Crystal record: HfPt8 (I4/mmm)

The starting structure is a calculated one, made by putting other elements into a structure from the Materials Project or the Crystallography Open Database and relaxing it with the learned potential PET-OMat.

Method
We optimised the atoms and lattice with plane-wave r2SCAN in our DFT code, keeping the symmetry. We then ran the hybrid HSE06 (our DFT code) on the result. For comparison we relaxed it with PBEsol (our DFT code).

Computing times, on virtual CPUs of a shared AMD EPYC server
Method | k-points | One run
r2SCAN (our DFT code) | 8×8×8 | 69 s on 1 CPU
r2SCAN (VASP) | 8×8×8 | not given
PBEsol (our DFT code) | 8×8×8 | 48 s on 1 CPU
HSE06 (our DFT code) | 8×8×8 | 43 s on 16 CPUs
One run is the wall time to compute the 9-atom cell from scratch, at fixed geometry with those k-points, plus any analysis of its bands, orbitals and charges, which differs between methods.

HSE06 tends to make a metal's bands too wide and its moments too large, so a GGA is often nearer to measurement. The density of states is a broadened average over interpolated bands, and can be 20% or more from the value at the Fermi level itself.

Structure
{"space_group": "I4/mmm (No. 139)", "abc_angstrom": [8.431, 8.431, 3.962], "angles": [90, 90, 90], "sites": [["Hf", "2a", 0, 0, 0], ["Pt", "8h", 0.3355, 0.3355, 0], ["Pt", "8i", 0, 0.3316, 0]]}

Properties
Property | Method and value
Formation energy (eV/atom) | r2SCAN gives −0.560, PBEsol gives −0.526
Volume per atom (Å³) | r2SCAN gives 15.64, PBEsol gives 15.38
Bulk modulus (GPa) | PBEsol gives 271
Density of states at E_F (states/eV per atom) | r2SCAN gives 0.88, HSE06 gives 0.72, PBEsol gives 0.91
Shear modulus (GPa) | PBEsol gives 97
Debye temperature from elasticity (K) | PBEsol gives 290

It has no band gap in r2SCAN, and the states at the Fermi level are mainly Pt d. It has none in HSE06 either.

Experiment
The measured lattice constant a is 8.4 Å (Fairbank, 2003), while r2SCAN gives 8.431 Å. The measured lattice constant c is 3.955 Å (Fairbank, 2003), while r2SCAN gives 3.962 Å. The measured volume per atom is 15.5 Å³ (Fairbank, 2003), while r2SCAN gives 15.64 Å³.

Stability
At 0 K, PBEsol finds no imaginary vibration at the zone centre.